Relaxed structures: TaNbI6Br2

A uniaxial stress strained TaNbI6Br2 along [010]. Positive strain is tensile. Indices refer to the conventional cell of the ordered crystal (C2). The atoms and the rest of the lattice relaxed, so that the only stress is the imposed one.

TaNbI6Br2 (C2), -1.5% uniaxial strain along [010], relaxed in HSE06+D3 (VASP):
{"group": "C2", "cell": {"a": 13.456, "b": 7.409, "c": 9.459, "beta": 130.75}, "sites": [["Br", "4c", 0.1983, 0.9969, 0.1558], ["I", "4c", 0.0352, 0.7532, 0.3122], ["I", "4c", 0.0353, 0.2477, 0.3119], ["I", "4c", 0.1864, 0.5016, 0.1461], ["Nb", "2a", 0, 0.2084, 0], ["Ta", "2a", 0, 0.7927, 0]]}

TaNbI6Br2 (C2), -1.5% uniaxial strain along [010], relaxed in rVV10 (our DFT code):
{"group": "C2", "cell": {"a": 13.057, "b": 7.515, "c": 9.334, "beta": 131.56}, "sites": [["Br", "4c", 0.2115, 0.9969, 0.1651], ["I", "4c", 0.0399, 0.7524, 0.3252], ["I", "4c", 0.0401, 0.2485, 0.3253], ["I", "4c", 0.1994, 0.5018, 0.1554], ["Nb", "2a", 0, 0.2093, 0], ["Ta", "2a", 0, 0.7916, 0]]}

TaNbI6Br2 (C2), -1.5% uniaxial strain along [010], relaxed in r2SCAN+D3(BJ) (our DFT code):
{"group": "C2", "cell": {"a": 13.166, "b": 7.436, "c": 9.346, "beta": 131.33}, "sites": [["Br", "4c", 0.2055, 0.9966, 0.1616], ["I", "4c", 0.0376, 0.7531, 0.3193], ["I", "4c", 0.0379, 0.2481, 0.3196], ["I", "4c", 0.1939, 0.5019, 0.1519], ["Nb", "2a", 0, 0.2089, 0], ["Ta", "2a", 0, 0.7917, 0]]}

TaNbI6Br2 (C2), -0.75% uniaxial strain along [010], relaxed in HSE06+D3 (VASP):
{"group": "C2", "cell": {"a": 13.439, "b": 7.466, "c": 9.454, "beta": 130.77}, "sites": [["Br", "4c", 0.1982, 0.9967, 0.1561], ["I", "4c", 0.0347, 0.7539, 0.3118], ["I", "4c", 0.0347, 0.2473, 0.3115], ["I", "4c", 0.1858, 0.5017, 0.1461], ["Nb", "2a", 0, 0.2079, 0], ["Ta", "2a", 0, 0.7929, 0]]}

TaNbI6Br2 (C2), -0.75% uniaxial strain along [010], relaxed in rVV10 (our DFT code):
{"group": "C2", "cell": {"a": 13.032, "b": 7.572, "c": 9.33, "beta": 131.62}, "sites": [["Br", "4c", 0.2115, 0.9967, 0.1656], ["I", "4c", 0.0394, 0.753, 0.3248], ["I", "4c", 0.0397, 0.2481, 0.3249], ["I", "4c", 0.1991, 0.5019, 0.1556], ["Nb", "2a", 0, 0.2088, 0], ["Ta", "2a", 0, 0.7918, 0]]}

TaNbI6Br2 (C2), -0.75% uniaxial strain along [010], relaxed in r2SCAN+D3(BJ) (our DFT code):
{"group": "C2", "cell": {"a": 13.145, "b": 7.493, "c": 9.342, "beta": 131.38}, "sites": [["Br", "4c", 0.2054, 0.9964, 0.1619], ["I", "4c", 0.0372, 0.7537, 0.319], ["I", "4c", 0.0375, 0.2478, 0.3192], ["I", "4c", 0.1935, 0.502, 0.152], ["Nb", "2a", 0, 0.2084, 0], ["Ta", "2a", 0, 0.7918, 0]]}

TaNbI6Br2 (C2), +0.75% uniaxial strain along [010], relaxed in HSE06+D3 (VASP):
{"group": "C2", "cell": {"a": 13.398, "b": 7.578, "c": 9.446, "beta": 130.86}, "sites": [["Br", "4c", 0.1979, 0.9963, 0.1566], ["I", "4c", 0.0339, 0.7553, 0.3112], ["I", "4c", 0.034, 0.2464, 0.3108], ["I", "4c", 0.1849, 0.5019, 0.1461], ["Nb", "2a", 0, 0.2071, 0], ["Ta", "2a", 0, 0.7932, 0]]}

TaNbI6Br2 (C2), +0.75% uniaxial strain along [010], relaxed in rVV10 (our DFT code):
{"group": "C2", "cell": {"a": 12.982, "b": 7.686, "c": 9.322, "beta": 131.75}, "sites": [["Br", "4c", 0.2116, 0.9964, 0.1665], ["I", "4c", 0.0384, 0.7542, 0.324], ["I", "4c", 0.0387, 0.2475, 0.3239], ["I", "4c", 0.1985, 0.502, 0.156], ["Nb", "2a", 0, 0.208, 0], ["Ta", "2a", 0, 0.792, 0]]}

TaNbI6Br2 (C2), +0.75% uniaxial strain along [010], relaxed in r2SCAN+D3(BJ) (our DFT code):
{"group": "C2", "cell": {"a": 13.103, "b": 7.606, "c": 9.334, "beta": 131.48}, "sites": [["Br", "4c", 0.2052, 0.996, 0.1626], ["I", "4c", 0.0363, 0.755, 0.3183], ["I", "4c", 0.0366, 0.247, 0.3184], ["I", "4c", 0.1927, 0.5022, 0.1522], ["Nb", "2a", 0, 0.2075, 0], ["Ta", "2a", 0, 0.792, 0]]}

TaNbI6Br2 (C2), +1.5% uniaxial strain along [010], relaxed in HSE06+D3 (VASP):
{"group": "C2", "cell": {"a": 13.378, "b": 7.635, "c": 9.442, "beta": 130.9}, "sites": [["Br", "4c", 0.1978, 0.9961, 0.1569], ["I", "4c", 0.0334, 0.756, 0.3109], ["I", "4c", 0.0335, 0.2459, 0.3104], ["I", "4c", 0.1845, 0.502, 0.1461], ["Nb", "2a", 0, 0.2067, 0], ["Ta", "2a", 0, 0.7933, 0]]}

TaNbI6Br2 (C2), +1.5% uniaxial strain along [010], relaxed in rVV10 (our DFT code):
{"group": "C2", "cell": {"a": 12.957, "b": 7.744, "c": 9.318, "beta": 131.82}, "sites": [["Br", "4c", 0.2116, 0.9962, 0.167], ["I", "4c", 0.0378, 0.7548, 0.3235], ["I", "4c", 0.0382, 0.2471, 0.3234], ["I", "4c", 0.1983, 0.5022, 0.1563], ["Nb", "2a", 0, 0.2075, 0], ["Ta", "2a", 0, 0.792, 0]]}

TaNbI6Br2 (C2), +1.5% uniaxial strain along [010], relaxed in r2SCAN+D3(BJ) (our DFT code):
{"group": "C2", "cell": {"a": 13.082, "b": 7.663, "c": 9.33, "beta": 131.53}, "sites": [["Br", "4c", 0.2052, 0.9959, 0.1629], ["I", "4c", 0.0358, 0.7557, 0.3179], ["I", "4c", 0.0361, 0.2465, 0.318], ["I", "4c", 0.1924, 0.5023, 0.1523], ["Nb", "2a", 0, 0.2071, 0], ["Ta", "2a", 0, 0.7921, 0]]}

TaNbI6Br2 (C2), +1.5% uniaxial strain along [010], other dimensions held, relaxed in HSE06+D3 (VASP):
{"group": "C2", "cell": {"a": 13.416, "b": 7.635, "c": 9.454, "beta": 130.82}, "sites": [["Br", "4c", 0.1971, 0.9961, 0.1562], ["I", "4c", 0.0334, 0.7561, 0.3105], ["I", "4c", 0.0334, 0.2459, 0.31], ["I", "4c", 0.1838, 0.502, 0.1455], ["Nb", "2a", 0, 0.2066, 0], ["Ta", "2a", 0, 0.7932, 0]]}

TaNbI6Br2 (C2), +1.5% uniaxial strain along [010], other dimensions held, relaxed in rVV10 (our DFT code):
{"group": "C2", "cell": {"a": 13.006, "b": 7.744, "c": 9.327, "beta": 131.69}, "sites": [["Br", "4c", 0.2105, 0.9962, 0.166], ["I", "4c", 0.0377, 0.7549, 0.3233], ["I", "4c", 0.038, 0.247, 0.3231], ["I", "4c", 0.1974, 0.5022, 0.1555], ["Nb", "2a", 0, 0.2076, 0], ["Ta", "2a", 0, 0.792, 0]]}

TaNbI6Br2 (C2), +1.5% uniaxial strain along [010], other dimensions held, relaxed in r2SCAN+D3(BJ) (our DFT code):
{"group": "C2", "cell": {"a": 13.123, "b": 7.663, "c": 9.338, "beta": 131.43}, "sites": [["Br", "4c", 0.2042, 0.9959, 0.1622], ["I", "4c", 0.0356, 0.7558, 0.3176], ["I", "4c", 0.0359, 0.2465, 0.3176], ["I", "4c", 0.1916, 0.5023, 0.1517], ["Nb", "2a", 0, 0.2071, 0], ["Ta", "2a", 0, 0.792, 0]]}
